Relaxed structures: SrBi2O6

In SrBi2O6, one Bi atom in 6 was replaced by Na, Al or Zn. All runs used one cell of 27 atoms, in which the atoms and the lattice relaxed.

Na substituting for Bi in SrBi2O6 (P-31m), 1 in 6, spin-polarized, relaxed in r2SCAN (VASP):
{"group": "R32", "cell": {"a": 9.848, "c": 15.683}, "sites": [["Bi", "6c", 0, 0, 0.1713], ["Bi", "9e", 0, 0.341, 0.5], ["Na", "3b", 0, 0, 0.5], ["O", "18f", 0.0742, 0.206, 0.2468], ["O", "18f", 0.0962, 0.208, 0.9018], ["O", "18f", 0.0978, 0.5341, 0.2373], ["Sr", "9d", 0, 0.6658, 0]]}

Na substituting for Bi in SrBi2O6 (P-31m), 1 in 6, spin-polarized, relaxed in PBEsol (VASP):
{"group": "R32", "cell": {"a": 9.888, "c": 15.278}, "sites": [["Bi", "6c", 0, 0, 0.3271], ["Bi", "9d", 0, 0.342, 0], ["Na", "3a", 0, 0, 0], ["O", "18f", 0.07, 0.2036, 0.7508], ["O", "18f", 0.096, 0.5328, 0.7368], ["O", "18f", 0.0972, 0.2074, 0.403], ["Sr", "9e", 0, 0.6642, 0.5]]}

Al substituting for Bi in SrBi2O6 (P-31m), 1 in 6, spin-polarized, relaxed in r2SCAN (VASP):
{"group": "R32", "cell": {"a": 9.502, "c": 16.069}, "sites": [["Al", "3b", 0, 0, 0.5], ["Bi", "6c", 0, 0, 0.1722], ["Bi", "9e", 0, 0.3185, 0.5], ["O", "18f", 0.0725, 0.2063, 0.9048], ["O", "18f", 0.0898, 0.2149, 0.2437], ["O", "18f", 0.0947, 0.9012, 0.5638], ["Sr", "9d", 0, 0.679, 0]]}

Al substituting for Bi in SrBi2O6 (P-31m), 1 in 6, spin-polarized, relaxed in PBEsol (VASP):
{"group": "R32", "cell": {"a": 9.498, "c": 15.988}, "sites": [["Al", "3a", 0, 0, 0], ["Bi", "6c", 0, 0, 0.3281], ["Bi", "9d", 0, 0.3186, 0], ["O", "18f", 0.0732, 0.2066, 0.4058], ["O", "18f", 0.0899, 0.2148, 0.7445], ["O", "18f", 0.0947, 0.9008, 0.0645], ["Sr", "9e", 0, 0.6785, 0.5]]}

Zn substituting for Bi in SrBi2O6 (P-31m), 1 in 6, spin-polarized, relaxed in r2SCAN (VASP):
{"group": "R32", "cell": {"a": 9.584, "c": 16.001}, "sites": [["Bi", "6c", 0, 0, 0.1705], ["Bi", "9e", 0, 0.3245, 0.5], ["O", "18f", 0.0782, 0.2075, 0.9054], ["O", "18f", 0.0852, 0.2114, 0.2434], ["O", "18f", 0.096, 0.204, 0.5673], ["Sr", "9d", 0, 0.6717, 0], ["Zn", "3b", 0, 0, 0.5]]}

Zn substituting for Bi in SrBi2O6 (P-31m), 1 in 6, spin-polarized, relaxed in PBEsol (VASP):
{"group": "R32", "cell": {"a": 9.557, "c": 15.983}, "sites": [["Bi", "6c", 0, 0, 0.3301], ["Bi", "9d", 0, 0.3229, 0], ["O", "18f", 0.0778, 0.2081, 0.4064], ["O", "18f", 0.0881, 0.2123, 0.7431], ["O", "18f", 0.0944, 0.2018, 0.0688], ["Sr", "9e", 0, 0.6716, 0.5], ["Zn", "3a", 0, 0, 0]]}
